Tetragonal TiNbCo4Al2 from first principles

This crystal was modelled from TiTaRu4Al2 (P4/mmm; itself made from TaRu2Al by substitution) by replacing Ta by Nb, then replacing Ru by Co.

Structure relaxed by PBE in the program GPAW. Relaxed separately: the machine-learned potential PET-OMat-S and AM05 (VASP).

Computing times, on virtual CPUs of a shared server
Method | k-points | One run
PBE (GPAW) | 9×9×6 | 2.9 min on 8 CPUs
AM05 (VASP) | 9×9×6 | not given
revTPSS (VASP) | 9×9×6 | not given
PET-OMat-S | n/a | under 1 s on 1 CPU
One run is the wall time to compute the 8-atom cell from scratch, at fixed geometry with those k-points, plus any analysis of its bands, orbitals and charges, which differs between methods.

The density of states is a broadened average over interpolated bands, and can be 20% or more from the value at the Fermi level itself. Bulk TiNbCo4Al2 was computed with parallel spins. At its relaxed geometry under PBE, one antiparallel start ends about 75 meV per magnetic atom higher, and no other order was tried.

The crystal is tetragonal (P4/mmm). Its primitive cell in POSCAR format:
TiNbCo4Al2
1.0
4.1781 0 0
0 4.1781 0
0 0 5.893
Al Ti Co Nb
2 1 4 1
Direct
0 0 0.5
0.5 0.5 0
0.5 0.5 0.5
0 0.5 0.2516
0 0.5 0.7484
0.5 0 0.7484
0.5 0 0.2516
0 0 0

At 0 K, PET-OMat-S finds no imaginary vibration in a supercell of 64 atoms.

Property | PBE | PET-OMat-S | AM05
Formation energy (eV/atom) | −0.525 | −0.526 | n/a
Spin moment per atom (μB) | 0.37 | n/a | 0.36
Volume per atom (Å³) | 12.86 | 12.85 | 12.35
Bulk modulus (GPa) | n/a | 179 | n/a
Density of states at E_F (states/eV per atom) | 0.44 | n/a | 0.62

It has no band gap in PBE, and the states at the Fermi level are mainly Co d.